Zr2NS (R-3m)

Zr2NS was built from Zr2NO (R-3m; itself made from TiN by substitution) by replacing O by S.

Structure relaxed by PBEsol in the program Quantum ESPRESSO. Relaxed separately: the machine-learned potential SevenNet-0.

Computing times, on virtual CPUs of a shared server
Method | k-points | One run
PBEsol (Quantum ESPRESSO) | 13×13×13 | 2.5 min on 1 CPU
SevenNet-0 | n/a | under 1 s on 1 CPU
One run is the wall time to compute the 4-atom cell from scratch, at fixed geometry with those k-points, plus any analysis of its bands, orbitals and charges, which differs between methods.

The density of states is a broadened average over interpolated bands, and can be 20% or more from the value at the Fermi level itself. The formation energy's elemental references include the S8 molecule. The Fermi velocity is from interpolated bands, which at times puts it 10 to 20% too low.

Property | PBEsol | SevenNet-0
Formation energy (eV/atom) | −1.772 | −1.576
Volume per atom (Å³) | 14.66 | 15.35
Bulk modulus (GPa) | n/a | 158
Density of states at E_F (states/eV per atom) | 0.39 | n/a
Mean Fermi velocity (10⁵ m/s) | 5.7 | n/a

It has no band gap in PBEsol, and the states at the Fermi level are mainly Zr d.

At 0 K, SevenNet-0 finds no imaginary vibration in a supercell of 16 atoms.

{"space_group": "R-3m (No. 166, hexagonal axes)", "abc_angstrom": [3.386, 3.386, 17.72], "angles": [90, 90, 120], "sites": [["N", "3a", 0, 0, 0], ["S", "3b", 0, 0, 0.5], ["Zr", "6c", 0, 0, 0.269]]}